Ca3ZnO4 (Cmmm)

Ca3ZnO4 was derived from Mg3ZnO4 (Cmmm) by replacing Mg by Ca.

How was it computed?
r2SCAN: meta-GGA DFT (VASP), gave the structure
HSE06: hybrid DFT (VASP), at the r2SCAN geometry
PBEsol: plane-wave DFT (VASP), relaxed for itself
MACE-MPA-0: machine-learned potential, relaxed for itself

Computing times, on virtual CPUs of a shared Intel Xeon server
Method | k-points | One run
r2SCAN (VASP) | 5×5×8 | not given
r2SCAN (GPAW) | 5×5×8 | 7.9 min on 8 CPUs
PBEsol (VASP) | 5×5×8 | not given
revTPSS (VASP) | 5×5×8 | not given
TASK (GPAW) | 5×5×8 | 6.6 min on 4 CPUs
PBE0-1/3 (VASP) | 3×3×5 | not given
HSE06 (VASP) | 3×3×5 | not given
HSE06+BSE (VASP) | 5×5×8 | not given
MACE-MPA-0 | n/a | under 1 s on 1 CPU
One run is the wall time to compute the 8-atom cell from scratch, at fixed geometry with those k-points, plus any analysis of its bands, orbitals and charges, which differs between methods. The time of a method with +BSE in its name includes its semilocal bands and screening, but not the run whose gap it borrows.

What does the calculation predict?
Property | r2SCAN | HSE06 | PBEsol | MACE-MPA-0
Band gap (eV) | 3.62 | 4.60 | 2.96 | n/a
Formation energy (eV/atom) | −2.762 | n/a | −2.597 | −2.637
Volume per atom (Å³) | 12.82 | n/a | 12.61 | 13.13
Bulk modulus (GPa) | n/a | n/a | 124 | 111
Harmonic-mean electron mass (m_e) | 0.361 | n/a | 0.336 | n/a
Long-wavelength refractive index | n/a | n/a | 2.06 | n/a

In r2SCAN the gap is nearly direct; the valence edge is mainly O p; the conduction edge is mainly Zn s and O s. PBE0-1/3 typically makes a semiconductor's gap 1.1 eV too wide. The hybrid PBE0-1/3 in the program VASP disagrees on the band gap, giving 6.12 eV. Excitons were added by the Bethe-Salpeter equation (HSE06+BSE, in VASP), on r2SCAN bands moved rigidly to the gap of HSE06. The equation's k-mesh and limited bands can put its refractive index 5% off, or 10% near the absorption edge. HSE06's gap is often 1 to 3 eV too narrow in a wide-gap crystal, and about 1 eV in a thin film, which puts the excitons too low by as much, and an index up to 15% too high. In HSE06+BSE, the mean refractive index at 589 nm is 2.06.

What is known of its stability?
At 0 K, PBEsol finds it unstable, with imaginary vibration at the zone centre (down to 32i cm⁻¹).

Where are the atoms?
The crystal is orthorhombic, Cmmm (No. 65), with a = 6.578 Å, b = 9.407 Å, c = 3.314 Å. Its sites are O 4h (0.265, 0, 1/2), 4i (0, 0.252, 0); Ca 2a (0, 0, 0), 4f (1/4, 1/4, 1/2); Zn 2b (0, 1/2, 0). Ca has 6 O at 2.33 to 2.40 Å; Zn has 6 O at 2.27 to 2.34 Å.